Cubic Hf3Co2Ge from first principles

The starting structure is that of Ta3Ni2Si (Fd-3m), with Ni replaced by Co, Si replaced by Ge, and Ta replaced by Hf.

VASP relaxed the atoms and the lattice in PBE, with PBE PAW potentials (Co, Ge_d, Hf_pv), a 520 eV cutoff, Gaussian smearing of 0.1 eV and 4×4×4 k-points along the computed cell's own vectors. The spins are collinear and spin–orbit coupling is left out, so no moment has an orbital part. An atom's moment is the part within a sphere round it, so the atoms' moments needn't add up to the cell's.

Computing times, on virtual CPUs of a shared Intel Xeon server
Method | k-points | Work | Runs | Total CPU time
PBE (VASP) | 4×4×4 | 1 cell of 24 atoms, relaxed | 5 | 2.9 h
A total includes any relaxation, mostly from another method's geometry, and further runs for band edges, spin states, other properties or references, whose cells and meshes can differ.

The PBE formation energy is against the pure elements, each relaxed by the same method, and has no fitted corrections. In a test on known compounds, such values lay typically 0.05 eV per atom from measured enthalpies, and over 0.18 in one case of ten. It doesn't show whether the crystal is stable against other compounds.

The crystal is cubic (Fd-3m). Its 24-atom cell in fractional coordinates:
a, b, c = 8.226, 8.226, 8.226 Å; α, β, γ = 60°, 60°, 60°
Co 0.8382 0.8382 0.8382
Co 0.7647 0.4118 0.4118
Co 0.4118 0.7647 0.4118
Co 0.4118 0.4118 0.7647
Co 0.8382 0.4853 0.8382
Co 0.8382 0.8382 0.4853
Co 0.4853 0.8382 0.8382
Co 0.4118 0.4118 0.4118
Ge 0.625 0.625 0.625
Ge 0.125 0.625 0.625
Ge 0.625 0.125 0.625
Ge 0.625 0.625 0.125
Hf 0.196 0.804 0.196
Hf 0.446 0.054 0.054
Hf 0.054 0.446 0.446
Hf 0.446 0.054 0.446
Hf 0.054 0.054 0.446
Hf 0.446 0.446 0.054
Hf 0.196 0.196 0.804
Hf 0.804 0.196 0.196
Hf 0.196 0.804 0.804
Hf 0.804 0.804 0.196
Hf 0.054 0.446 0.054
Hf 0.804 0.196 0.804

Spin moments in μB, in the same order of atoms:
PBE: 0.00 0.00 0.00 0.00 0.00 0.00 0.00 0.00 0.00 0.00 0.00 0.00 0.00 0.00 0.00 0.00 0.00 0.00 0.00 0.00 0.00 0.00 0.00 0.00

Property | Method and value
Net spin moment of the 24-atom cell | PBE gives 0.00 μB
Formation energy | PBE gives −0.482 eV/atom
Volume | PBE gives 16.40 Å³ per atom

In PBE the state given has no atom with a moment of 0.1 μB or more, and no gap or one of under 0.1 eV. Its spins started with sizes of 2.5 μB on Co. The crystal was first relaxed from a start with parallel spins, and two other patterns of signs were then tried at that geometry. Both ended with much the same moments as the first. An order that wasn't tried may lie lower. The relaxation kept the symmetry of the atoms and their starting spins. Any distortions of under 0.02 Å were then averaged out.